Relaxed structures: In2AlBN4

In In2AlBN4, every In atom was replaced by Sc, Ga or Y. Each began in the structure of In2AlBN4, and the atoms and the lattice relaxed within its symmetry.

In2AlBN4 (P-6m2), unstable to distortion according to a learned potential, relaxed in r2SCAN (VASP):
{"group": "P-6m2", "cell": {"a": 3.481, "c": 9.269}, "sites": [["Al", "1b", 0, 0, 0.5], ["B", "1a", 0, 0, 0], ["In", "2h", "1/3", "2/3", 0.2406], ["N", "1c", "1/3", "2/3", 0], ["N", "1d", "1/3", "2/3", 0.5], ["N", "2g", 0, 0, 0.2375]]}

In2AlBN4 (P-6m2), unstable to distortion according to a learned potential, relaxed in PBEsol (VASP):
{"group": "P-6m2", "cell": {"a": 3.482, "c": 9.218}, "sites": [["Al", "1b", 0, 0, 0.5], ["B", "1a", 0, 0, 0], ["In", "2h", "1/3", "2/3", 0.2353], ["N", "1c", "1/3", "2/3", 0], ["N", "1d", "1/3", "2/3", 0.5], ["N", "2g", 0, 0, 0.2145]]}

Sc2AlBN4 (P-6m2), unstable to distortion according to a learned potential, relaxed in r2SCAN (VASP):
{"group": "P-6m2", "cell": {"a": 3.448, "c": 8.686}, "sites": [["Al", "1b", 0, 0, 0.5], ["B", "1a", 0, 0, 0], ["N", "1c", "1/3", "2/3", 0], ["N", "1d", "1/3", "2/3", 0.5], ["N", "2g", 0, 0, 0.2441], ["Sc", "2h", "1/3", "2/3", 0.2415]]}

Sc2AlBN4 (P-6m2), unstable to distortion according to a learned potential, relaxed in PBEsol (VASP):
{"group": "P-6m2", "cell": {"a": 3.44, "c": 8.594}, "sites": [["Al", "1b", 0, 0, 0.5], ["B", "1a", 0, 0, 0], ["N", "1c", "1/3", "2/3", 0], ["N", "1d", "1/3", "2/3", 0.5], ["N", "2g", 0, 0, 0.2376], ["Sc", "2h", "1/3", "2/3", 0.2399]]}

Ga2AlBN4 (P-6m2), unstable to distortion according to a learned potential, relaxed in r2SCAN (VASP):
{"group": "P-6m2", "cell": {"a": 3.156, "c": 9.281}, "sites": [["Al", "1b", 0, 0, 0.5], ["B", "1a", 0, 0, 0], ["Ga", "2h", "1/3", "2/3", 0.2422], ["N", "1c", "1/3", "2/3", 0], ["N", "1d", "1/3", "2/3", 0.5], ["N", "2g", 0, 0, 0.243]]}

Ga2AlBN4 (P-6m2), unstable to distortion according to a learned potential, relaxed in PBEsol (VASP):
{"group": "P-6m2", "cell": {"a": 3.166, "c": 9.126}, "sites": [["Al", "1b", 0, 0, 0.5], ["B", "1a", 0, 0, 0], ["Ga", "2h", "1/3", "2/3", 0.2385], ["N", "1c", "1/3", "2/3", 0], ["N", "1d", "1/3", "2/3", 0.5], ["N", "2g", 0, 0, 0.2376]]}

Y2AlBN4 (P-6m2), unstable to distortion according to a learned potential, relaxed in PBEsol (VASP):
{"group": "P-6m2", "cell": {"a": 3.655, "c": 9.672}, "sites": [["Al", "1b", 0, 0, 0.5], ["B", "1a", 0, 0, 0], ["N", "1c", "1/3", "2/3", 0], ["N", "1d", "1/3", "2/3", 0.5], ["N", "2g", 0, 0, 0.1518], ["Y", "2h", "1/3", "2/3", 0.2204]]}

Y2AlBN4 (P-6m2), held on the lattice of In2AlBN4, relaxed in r2SCAN (VASP):
{"group": "P-6m2", "cell": {"a": 3.481, "c": 9.269}, "sites": [["Al", "1b", 0, 0, 0.5], ["B", "1a", 0, 0, 0], ["N", "1c", "1/3", "2/3", 0], ["N", "1d", "1/3", "2/3", 0.5], ["N", "2g", 0, 0, 0.16], ["Y", "2h", "1/3", "2/3", 0.233]]}

Y2AlBN4 (P-6m2), held on the lattice of In2AlBN4, relaxed in PBEsol (VASP):
{"group": "P-6m2", "cell": {"a": 3.482, "c": 9.218}, "sites": [["Al", "1b", 0, 0, 0.5], ["B", "1a", 0, 0, 0], ["N", "1c", "1/3", "2/3", 0], ["N", "1d", "1/3", "2/3", 0.5], ["N", "2g", 0, 0, 0.1606], ["Y", "2h", "1/3", "2/3", 0.2344]]}
